Relaxed structures: ZnCl2

In ZnCl2, a fraction x of the Zn atoms was replaced by Mg. Every composition used one cell of 12 atoms with 4 of these sites, and the atoms and the lattice relaxed.

ZnCl2 (I-42d), relaxed in PBEsol (our DFT code) (doubtful):
{"group": "I-42d", "cell": {"a": 5.592, "c": 9.949}, "sites": [["Cl", "8d", 0.2285, 0.25, 0.125], ["Zn", "4a", 0, 0, 0]]}

ZnCl2 (I-42d), relaxed in r2SCAN (our DFT code):
{"group": "I-42d", "cell": {"a": 5.52, "c": 10.166}, "sites": [["Cl", "8d", 0.2336, 0.25, 0.125], ["Zn", "4a", 0, 0, 0]]}

ZnCl2 (started in I-42d), relaxed in WC (SIESTA) (doubtful: it relaxed to a cell whose proportions differ from the given one's by over 8%):
{"group": "Fdd2", "cell": {"a": 7.354, "b": 7.358, "c": 10.04}, "sites": [["Cl", "16b", 0.007, 0.2569, 0.875], ["Zn", "8a", 0, 0, 0]]}

MgZn3Cl8 (C2), relaxed in r2SCAN (our DFT code):
{"group": "C2", "cell": {"a": 7.871, "b": 10.267, "c": 7.887, "beta": 90.01}, "sites": [["Cl", "4c", 0.0102, 0.8766, 0.7506], ["Cl", "4c", 0.0117, 0.3722, 0.2624], ["Cl", "4c", 0.2394, 0.6224, 0.5073], ["Cl", "4c", 0.2477, 0.1291, 0.0153], ["Mg", "2a", 0, 0.0017, 0], ["Zn", "2b", 0, 0.4979, 0.5], ["Zn", "4c", 0.2459, 0.7499, 0.7431]]}

MgZnCl4 (I-4), relaxed in PBEsol (our DFT code) (doubtful):
{"group": "I-4", "cell": {"a": 5.76, "c": 10.067}, "sites": [["Cl", "8g", 0.2242, 0.7612, 0.6241], ["Mg", "2d", 0, 0.5, 0.75], ["Zn", "2b", 0, 0, 0.5]]}

MgZnCl4 (I-4), relaxed in r2SCAN (our DFT code):
{"group": "I-4", "cell": {"a": 5.604, "c": 10.425}, "sites": [["Cl", "8g", 0.232, 0.2411, 0.8765], ["Mg", "2d", 0, 0.5, 0.75], ["Zn", "2a", 0, 0, 0]]}

MgZnCl4 (I-4), relaxed in WC (SIESTA) (doubtful: it relaxed to a cell whose proportions differ from the given one's by over 8%):
{"group": "I-4", "cell": {"a": 5.264, "c": 10.504}, "sites": [["Cl", "8g", 0.2356, 0.7379, 0.8775], ["Mg", "2c", 0, 0.5, 0.25], ["Zn", "2b", 0, 0, 0.5]]}

Mg3ZnCl8 (C2), relaxed in r2SCAN (our DFT code) (doubtful: it relaxed to a cell whose proportions differ from the given one's by over 8%):
{"group": "C2", "cell": {"a": 7.972, "b": 10.594, "c": 7.99, "beta": 90.0}, "sites": [["Cl", "4c", 0.0074, 0.8782, 0.7567], ["Cl", "4c", 0.0077, 0.3735, 0.2676], ["Cl", "4c", 0.2341, 0.6204, 0.5027], ["Cl", "4c", 0.2416, 0.1281, 0.0132], ["Mg", "2a", 0, 0.0021, 0], ["Mg", "4c", 0.2462, 0.7499, 0.7417], ["Zn", "2b", 0, 0.4975, 0.5]]}

MgCl2 (I-42d), relaxed in PBEsol (our DFT code) (doubtful):
{"group": "I-42d", "cell": {"a": 6.051, "c": 10.099}, "sites": [["Cl", "8d", 0.2108, 0.25, 0.125], ["Mg", "4a", 0, 0, 0]]}
